Relaxed structures: SbAs3Te6

In SbAs3Te6, one As atom in 12 (site 1 of 3) was replaced by Si, P or Pb. All runs used one cell of 40 atoms, in which the atoms and the lattice relaxed.

SbAs3Te6 (P21/m), relaxed in r2SCAN+D3(BJ):
{"group": "P2_1/m", "cell": {"a": 12.1, "b": 4.081, "c": 13.205, "beta": 106.8}, "sites": [["As", "2e", 0.0837, 0.25, 0.8418], ["As", "2e", 0.3631, 0.75, 0.9458], ["As", "2e", 0.4171, 0.25, 0.3689], ["Sb", "2e", 0.1652, 0.75, 0.4672], ["Te", "2e", 0.0016, 0.25, 0.3636], ["Te", "2e", 0.1345, 0.75, 0.9833], ["Te", "2e", 0.2549, 0.75, 0.2868], ["Te", "2e", 0.2741, 0.25, 0.7853], ["Te", "2e", 0.3876, 0.25, 0.5583], ["Te", "2e", 0.4292, 0.25, 0.1031]]}

SbAs3Te6 (P21/m), relaxed in rVV10:
{"group": "P2_1/m", "cell": {"a": 12.306, "b": 4.177, "c": 13.245, "beta": 106.92}, "sites": [["As", "2e", 0.078, 0.25, 0.8436], ["As", "2e", 0.3611, 0.75, 0.9467], ["As", "2e", 0.4174, 0.25, 0.3669], ["Sb", "2e", 0.1662, 0.75, 0.4682], ["Te", "2e", 0.0005, 0.25, 0.3628], ["Te", "2e", 0.1335, 0.75, 0.9881], ["Te", "2e", 0.2548, 0.75, 0.2833], ["Te", "2e", 0.2689, 0.25, 0.7839], ["Te", "2e", 0.3872, 0.25, 0.562], ["Te", "2e", 0.4317, 0.25, 0.1076]]}

Si substituting for As (site 1 of 3) in SbAs3Te6 (P21/m), 1 in 12, relaxed in r2SCAN+D3(BJ):
40
Lattice="0 -8.1373 0 11.9546 0 -0.0203 -3.5845 4.0686 12.7829" pbc="T T T"
Te 10.299 -7.137 0.159
Te 10.299 -3.035 0.159
As 7.409 -7.137 0.647
As 7.409 -3.035 0.647
Te 4.708 -7.185 1.25
Te 4.708 -2.986 1.25
As 10.375 -5.086 1.945
As 10.407 -1.017 1.965
Te 7.855 -5.086 2.672
Te 7.888 -1.017 2.688
Te 2.058 -5.086 3.646
Te 2.049 -1.017 3.656
Te 10.635 -3.054 4.588
Te 10.635 1.02 4.588
As 3.681 -3.05 4.717
As 3.681 1.016 4.717
Te 5.782 -5.086 5.664
Te 5.787 -1.017 5.661
Sb 0.273 -5.086 5.926
Sb 0.261 -1.017 5.937
Sb 8.107 -3.056 6.83
Sb 8.107 1.021 6.83
Te 2.584 -3.049 7.099
Te 2.584 1.015 7.099
As 4.682 -5.086 8.043
As 4.697 -1.017 8.049
Te -2.258 -5.086 8.173
Te -2.27 -1.017 8.188
Te 6.316 -3.053 9.109
Te 6.316 1.019 9.109
Te 0.497 -3.121 10.133
Te 0.497 1.086 10.133
As -2.028 -3.047 10.828
As -2.028 1.013 10.828
Te 3.654 -1.017 11.451
Te 3.568 3.051 11.454
As 0.96 -1.017 12.103
Si 0.935 3.051 12.086
Te -1.915 -1.017 12.607
Te -1.804 3.051 12.617

Si substituting for As (site 1 of 3) in SbAs3Te6 (P21/m), 1 in 12, relaxed in rVV10:
40
Lattice="0 -8.3279 0 12.1466 0 -0.0141 -3.6354 4.164 12.8132" pbc="T T T"
Te 10.493 -7.313 0.11
Te 10.493 -3.097 0.11
As 7.536 -7.306 0.652
As 7.536 -3.104 0.652
Te 4.785 -7.35 1.308
Te 4.785 -3.06 1.308
As 10.619 -5.205 1.935
As 10.644 -1.041 1.966
Te 8.042 -5.205 2.709
Te 8.063 -1.041 2.726
Te 2.108 -5.205 3.607
Te 2.101 -1.041 3.625
Te 10.798 -3.126 4.592
Te 10.798 1.044 4.592
As 3.762 -3.121 4.702
As 3.762 1.039 4.702
Te 5.908 -5.205 5.645
Te 5.902 -1.041 5.637
Sb 0.295 -5.205 5.946
Sb 0.277 -1.041 5.962
Sb 8.23 -3.123 6.855
Sb 8.23 1.041 6.855
Te 2.613 -3.122 7.159
Te 2.613 1.04 7.159
As 4.746 -5.205 8.094
As 4.76 -1.041 8.103
Te -2.281 -5.205 8.21
Te -2.277 -1.041 8.233
Te 6.407 -3.121 9.187
Te 6.407 1.039 9.187
Te 0.46 -3.186 10.121
Te 0.46 1.104 10.121
As -2.12 -3.127 10.856
As -2.12 1.045 10.856
Te 3.708 -1.041 11.432
Te 3.617 3.123 11.442
As 0.956 -1.041 12.127
Si 0.931 3.123 12.118
Te -1.97 -1.041 12.677
Te -1.853 3.123 12.706

P substituting for As (site 1 of 3) in SbAs3Te6 (P21/m), 1 in 12, relaxed in r2SCAN+D3(BJ):
40
Lattice="0 -8.144 0 11.9815 0 -0.0569 -3.6301 4.072 12.783" pbc="T T T"
Te 10.334 -7.133 0.181
Te 10.334 -3.048 0.181
As 7.409 -7.141 0.638
As 7.409 -3.039 0.638
Te 4.714 -7.193 1.211
Te 4.714 -2.987 1.211
As 10.364 -5.09 1.968
As 10.399 -1.018 1.973
Te 7.842 -5.09 2.676
Te 7.874 -1.018 2.676
Te 2.032 -5.09 3.635
Te 2.029 -1.018 3.649
Te 10.643 -3.055 4.577
Te 10.643 1.019 4.577
As 3.673 -3.051 4.692
As 3.673 1.015 4.692
Te 5.762 -1.018 5.647
Te 5.768 -5.09 5.652
Sb 0.264 -5.09 5.93
Sb 0.253 -1.018 5.94
Sb 8.092 -3.051 6.804
Sb 8.092 1.015 6.804
Te 2.592 -3.055 7.081
Te 2.592 1.019 7.081
As 4.679 -5.09 8.038
As 4.684 -1.018 8.043
Te -2.294 -5.09 8.158
Te -2.293 -1.018 8.172
Te 6.318 -3.053 9.096
Te 6.318 1.017 9.096
Te 0.501 -3.106 10.076
Te 0.501 1.07 10.076
As -2.02 -3.073 10.774
As -2.02 1.037 10.774
Te 3.627 -1.018 11.438
Te 3.518 3.054 11.442
As 0.929 -1.018 12.039
P 0.918 3.054 12.069
Te -1.954 -1.018 12.543
Te -1.887 3.054 12.578

P substituting for As (site 1 of 3) in SbAs3Te6 (P21/m), 1 in 12, relaxed in rVV10:
40
Lattice="0 -8.3334 0 12.1809 0 -0.0477 -3.6806 4.1667 12.8107" pbc="T T T"
Te 10.536 -7.298 0.135
Te 10.536 -3.119 0.135
As 7.556 -7.307 0.64
As 7.556 -3.11 0.64
Te 4.803 -7.36 1.276
Te 4.803 -3.057 1.276
As 10.612 -5.208 1.965
As 10.647 -1.042 1.968
Te 8.028 -5.208 2.709
Te 8.061 -1.042 2.711
Te 2.086 -5.208 3.592
Te 2.08 -1.042 3.61
Te 10.809 -3.126 4.582
Te 10.809 1.043 4.582
As 3.751 -3.12 4.677
As 3.751 1.037 4.677
Te 5.891 -5.208 5.627
Te 5.883 -1.042 5.621
Sb 0.284 -5.208 5.945
Sb 0.271 -1.042 5.961
Sb 8.221 -3.123 6.822
Sb 8.221 1.039 6.822
Te 2.618 -3.125 7.141
Te 2.618 1.041 7.141
As 4.75 -5.208 8.088
As 4.753 -1.042 8.093
Te -2.312 -5.208 8.187
Te -2.311 -1.042 8.204
Te 6.413 -3.125 9.173
Te 6.413 1.041 9.173
Te 0.471 -3.18 10.083
Te 0.471 1.096 10.083
As -2.114 -3.144 10.81
As -2.114 1.06 10.81
Te 3.687 -1.042 11.416
Te 3.569 3.125 11.419
As 0.93 -1.042 12.081
P 0.92 3.125 12.107
Te -2.007 -1.042 12.623
Te -1.946 3.125 12.653

Pb substituting for As (site 1 of 3) in SbAs3Te6 (P21/m), 1 in 12, relaxed in r2SCAN+D3(BJ):
40
Lattice="0 -8.1921 0 12.3087 0 -0.1281 -3.8109 4.096 12.4711" pbc="T T T"
Te 10.534 -7.147 0.053
Te 10.534 -3.093 0.053
As 7.7 -7.149 0.62
As 7.7 -3.091 0.62
Te 4.993 -7.028 1.409
Te 4.993 -3.212 1.409
As 10.709 -1.024 1.826
As 10.761 -5.12 1.86
Te 8.258 -5.12 2.628
Te 8.217 -1.024 2.628
Te 2.027 -1.024 3.541
Te 2.019 -5.12 3.581
Te -1.296 -3.063 4.552
As 3.704 -3.093 4.555
Te -1.296 1.015 4.552
As 3.704 1.045 4.555
Te 5.774 -5.12 5.355
Te 5.806 -1.024 5.357
Sb 0.328 -1.024 5.846
Sb 0.247 -5.12 5.862
Sb 8.201 -3.076 6.453
Sb 8.201 1.028 6.453
Te 2.672 -3.07 6.981
Te 2.672 1.022 6.981
Te 9.771 -1.024 7.737
As 4.808 -5.12 7.809
Te 9.799 -5.12 7.763
As 4.755 -1.024 7.755
Te 6.476 -3.078 8.747
Te 6.476 1.03 8.747
Te 0.198 -2.936 9.63
Te 0.198 0.888 9.63
As -2.272 -3.036 10.486
As -2.272 0.988 10.486
Te 3.542 -1.024 11.113
Te 3.889 3.072 11.091
Pb 0.907 3.072 11.728
As 0.856 -1.024 11.847
Te -2.114 -1.024 12.306
Te -2.225 3.072 12.254

Pb substituting for As (site 1 of 3) in SbAs3Te6 (P21/m), 1 in 12, relaxed in rVV10:
40
Lattice="0 -8.3916 0 12.4712 0 -0.088 -3.8198 4.1958 12.5447" pbc="T T T"
Te 10.71 -7.336 0.039
Te 10.71 -3.154 0.039
As 7.802 -7.321 0.664
As 7.802 -3.169 0.664
Te 5.045 -7.204 1.455
Te 5.045 -3.286 1.455
As 10.974 -5.245 1.87
As 10.915 -1.049 1.868
Te 8.418 -5.245 2.7
Te 8.358 -1.049 2.699
Te 2.1 -1.049 3.53
Te 2.087 -5.245 3.568
As 3.799 -3.168 4.576
Te -1.302 -3.142 4.563
Te -1.302 1.044 4.563
As 3.799 1.07 4.576
Te 5.9 -5.245 5.384
Te 5.928 -1.049 5.392
Sb 0.297 -5.245 5.91
Sb 0.348 -1.049 5.881
Sb 8.338 -3.149 6.519
Sb 8.338 1.052 6.519
Te 2.709 -3.148 7.077
Te 2.709 1.05 7.077
Te 9.952 -1.049 7.833
As 4.865 -5.245 7.904
Te 9.969 -5.245 7.868
As 4.843 -1.049 7.873
Te 6.576 -3.149 8.87
Te 6.576 1.051 8.87
Te 0.184 -3.005 9.666
Te 0.184 0.907 9.666
As -2.338 -3.116 10.572
As -2.338 1.018 10.572
Te 3.627 -1.049 11.167
Te 3.977 3.147 11.161
Pb 0.93 3.147 11.798
As 0.877 -1.049 11.904
Te -2.141 -1.049 12.428
Te -2.241 3.147 12.397
